Mn2Al4O9 (Pbam)

The starting structure is that of Bi2Al4O9 (Pbam), with Bi replaced by Mn.

VASP relaxed the atoms and the lattice in PBE+U, with PBE PAW potentials (O, Al, Mn_pv), a 520 eV cutoff, Gaussian smearing of 0.05 eV, U = 3.9 eV on Mn d and 3×3×4 k-points along the computed cell's own vectors. r2SCAN was run once at that geometry, with no U, from the same starting spins. The spins are collinear and spin–orbit coupling is left out, so no moment has an orbital part. An atom's moment is the part within a sphere round it, so the atoms' moments needn't add up to the cell's. In a test, such moments on V to Ni lay typically 0.2 to 0.4 μB from measured ordered moments. In a test, a search of spin orders like the one below ended with antiparallel spins for three in four known antiferromagnets, and with parallel ones for seven in eight ferromagnets.

Computing times, on virtual CPUs of a shared Intel Xeon server
Method | k-points | Work | Runs | Total CPU time
PBE+U (VASP) | 3×3×4 | 1 cell of 30 atoms, relaxed | 5 | 1.9 h
r2SCAN (VASP) | 3×3×4 | 1 cell of 30 atoms, fixed geometry | 1 | 59 min
A total includes any relaxation, mostly from another method's geometry, and further runs for band edges, spin states, other properties or references, whose cells and meshes can differ.

The PBE+U formation energy is against the pure elements, each relaxed by the same method but with no U on Mn. It includes the fitted corrections of Wang et al. (2021) that the Materials Project uses: −0.687 eV for each O and −1.668 eV for each Mn. In a test on known compounds, such values lay typically 0.05 eV per atom from measured enthalpies, and over 0.18 in one case of ten. It doesn't show whether the crystal is stable against other compounds.

Property | Method and value
Net spin moment of the 30-atom cell | PBE+U gives 16.00 μB, r2SCAN gives 16.00 μB
Formation energy | PBE+U gives −2.801 eV/atom
Volume | PBE+U gives 12.23 Å³ per atom

In PBE+U the state given has parallel spins, and a gap at the computed k-points. Its spins started with sizes of 5 μB on Mn. The crystal was first relaxed from a start with parallel spins, and two other patterns of signs were then tried at that geometry. The first state is the one given. The nearest other had antiparallel spins that cancel, and lay within 1 meV per atom of Mn of it, above or below. So small a difference leaves the true order open. The relaxation kept the symmetry of the atoms and their starting spins. Any distortions of under 0.02 Å were then averaged out.

The crystal is orthorhombic, Pbam (No. 55), with a = 7.530 Å, b = 7.813 Å, c = 6.235 Å. These and the sites are of the conventional cell, and the computed one has 30 atoms.

Element | Site | Position | Spin moment in PBE+U (μB) | Spin moment in r2SCAN (μB)
O | 4g | 0.4403, 0.1549, 0 | −0.09 | −0.05
O | 4h | 0.4080, 0.1337, 1/2 | −0.01 | −0.01
O | 8i | 0.2098, 0.3758, 0.2612 | 0.00 | 0.04
O | 2b | 0, 0, 1/2 | −0.01 | 0.00
Al | 4h | 0.3395, 0.3492, 1/2 | 0.01 | 0.01
Al | 4f | 0, 1/2, 0.2766 | 0.01 | 0.01
Mn | 4g | 0.1999, 0.2589, 0 | 3.91 | 3.75